Relaxed structures: Cd2Zn5S7

In Cd2Zn5S7, every Zn atom was replaced by Be, Mg, Cu or Hg. Each began in the structure of Cd2Zn5S7, and the atoms and the lattice relaxed within its symmetry.

Cd2Be5S7 (R3m), relaxed in PBEsol (VASP):
{"group": "R3m", "cell": {"a": 3.577, "c": 63.835}, "sites": [["Be", "3a", 0, 0, 0.0971], ["Be", "3a", 0, 0, 0.1837], ["Be", "3a", 0, 0, 0.2857], ["Be", "3a", 0, 0, 0.4736], ["Be", "3a", 0, 0, 0.7208], ["Cd", "3a", 0, 0, 0.0013], ["Cd", "3a", 0, 0, 0.5662], ["S", "3a", 0, 0, 0.0645], ["S", "3a", 0, 0, 0.1509], ["S", "3a", 0, 0, 0.2534], ["S", "3a", 0, 0, 0.4409], ["S", "3a", 0, 0, 0.5275], ["S", "3a", 0, 0, 0.6885], ["S", "3a", 0, 0, 0.9625]]}

Cd2Mg5S7 (R3m), relaxed in PBEsol (VASP):
{"group": "R3m", "cell": {"a": 4.047, "c": 68.641}, "sites": [["Cd", "3a", 0, 0, 0.0003], ["Cd", "3a", 0, 0, 0.5704], ["Mg", "3a", 0, 0, 0.0962], ["Mg", "3a", 0, 0, 0.1894], ["Mg", "3a", 0, 0, 0.286], ["Mg", "3a", 0, 0, 0.4761], ["Mg", "3a", 0, 0, 0.7159], ["S", "3a", 0, 0, 0.0605], ["S", "3a", 0, 0, 0.1538], ["S", "3a", 0, 0, 0.2503], ["S", "3a", 0, 0, 0.4405], ["S", "3a", 0, 0, 0.5336], ["S", "3a", 0, 0, 0.6802], ["S", "3a", 0, 0, 0.9635]]}

Cd2Cu5S7 (R3m), relaxed in PBEsol (VASP):
{"group": "R3m", "cell": {"a": 3.705, "c": 66.484}, "sites": [["Cd", "3a", 0, 0, 0.0003], ["Cd", "3a", 0, 0, 0.5669], ["Cu", "3a", 0, 0, 0.0967], ["Cu", "3a", 0, 0, 0.1858], ["Cu", "3a", 0, 0, 0.286], ["Cu", "3a", 0, 0, 0.4744], ["Cu", "3a", 0, 0, 0.7193], ["S", "3a", 0, 0, 0.0633], ["S", "3a", 0, 0, 0.152], ["S", "3a", 0, 0, 0.2524], ["S", "3a", 0, 0, 0.4408], ["S", "3a", 0, 0, 0.5297], ["S", "3a", 0, 0, 0.6859], ["S", "3a", 0, 0, 0.9632]]}

Cd2Hg5S7 (R3m), relaxed in r2SCAN (VASP):
{"group": "R3m", "cell": {"a": 4.192, "c": 71.702}, "sites": [["Cd", "3a", 0, 0, 0], ["Cd", "3a", 0, 0, 0.5718], ["Hg", "3a", 0, 0, 0.0951], ["Hg", "3a", 0, 0, 0.1908], ["Hg", "3a", 0, 0, 0.2857], ["Hg", "3a", 0, 0, 0.4763], ["Hg", "3a", 0, 0, 0.7139], ["S", "3a", 0, 0, 0.0592], ["S", "3a", 0, 0, 0.1549], ["S", "3a", 0, 0, 0.2498], ["S", "3a", 0, 0, 0.4404], ["S", "3a", 0, 0, 0.5362], ["S", "3a", 0, 0, 0.6779], ["S", "3a", 0, 0, 0.9644]]}
